Crystal record: Cs2YbBrCl3 (Immm)

This crystal was derived from Cs2YbCl4 (I4/mmm) by replacing 25% of the Cl by Br in an ordered pattern.

How was it computed?
We optimised the atoms and lattice with plane-wave r2SCAN in VASP, keeping the symmetry. For comparison we relaxed it with the hybrid HSE06 (VASP) and PBEsol (VASP).

Computing times, on virtual CPUs of a shared Intel Xeon server
Method | k-points | One run
r2SCAN (VASP) | 5×5×5 | 4 min on 1 CPU
PBEsol (VASP) | 5×5×5 | 1.8 min on 1 CPU
LAK (VASP) | 5×5×5 | 4 min on 2 CPUs
DD-r2SCANH (VASP) | 3×3×3 | 2.7 min on 8 CPUs
HSE06 (VASP) | 3×3×3 | 2 min on 12 CPUs
One run is the wall time to compute the 7-atom cell from scratch, at fixed geometry with those k-points, plus any analysis of its bands, orbitals and charges, which differs between methods. One run of DD-r2SCANH (VASP) leaves out the run for its permittivity. Semilocal runs correct the energies, forces and stresses of HSE06 (VASP) for a coarse k-mesh, and a single run's time leaves them out.

r2SCAN: The 4f electrons are frozen in the core as in Yb2+, so there are no 4f levels or moments. HSE06: The 4f electrons are frozen in the core as in Yb2+, so there are no 4f levels or moments. PBEsol: The 4f electrons are frozen in the core as in Yb2+, so there are no 4f levels or moments. r2SCAN (VASP): With the Yb_2 pseudopotential, volumes can be far from those in all-electron runs with the same functional: YbO's is 5% smaller and YbF2's over 10% smaller, while YbS's is 4% larger. HSE06 (VASP): With the Yb_2 pseudopotential, volumes can be far from those in all-electron runs with the same functional: YbO's is 5% smaller and YbF2's over 10% smaller, while YbS's is 4% larger. PBEsol (VASP): With the Yb_2 pseudopotential, volumes can be far from those in all-electron runs with the same functional: YbO's is 5% smaller and YbF2's over 10% smaller, while YbS's is 4% larger. The HSE06 k-mesh is coarse, which can put its gap about 0.05 eV off.

What does the calculation predict?
Property | r2SCAN | HSE06 | PBEsol
Band gap (eV) | 5.53 | 6.05 | 4.87
Volume per atom (Å³) | 36.76 | 37.62 | 35.55
Bulk modulus (GPa) | 21 | n/a | 20
Harmonic-mean electron mass (m_e) | 0.424 | 0.410 | 0.391
Long-wavelength refractive index | n/a | n/a | 1.65

In r2SCAN the gap is indirect; the valence edge is mainly Cl p and Br p; the conduction edge is mainly Cl s and Cs s. The hybrid DD-r2SCANH in the program VASP disagrees on the band gap, giving 7.97 eV.

What is known of its stability?
At 0 K, PBEsol finds a vibration that is very soft or unstable. Its r2SCAN energy of mixing from Cs2YbCl4 and Cs2YbBr4 in the I4/mmm structure is +21 meV/atom.

Where are the atoms?
The crystal is orthorhombic (Immm). Its primitive cell in extended XYZ format, in Å:
7
Lattice="0 -5.584 0 -5.3243 0 0 2.6622 -2.792 -8.6546" pbc="T T T"
Br 0 -2.792 0
Cl -2.662 0 0
Cl -2.662 -2.792 -5.964
Cl 0 -5.584 -2.69
Cs -2.662 -2.792 -2.522
Cs 0 -5.584 -6.133
Yb 0 0 0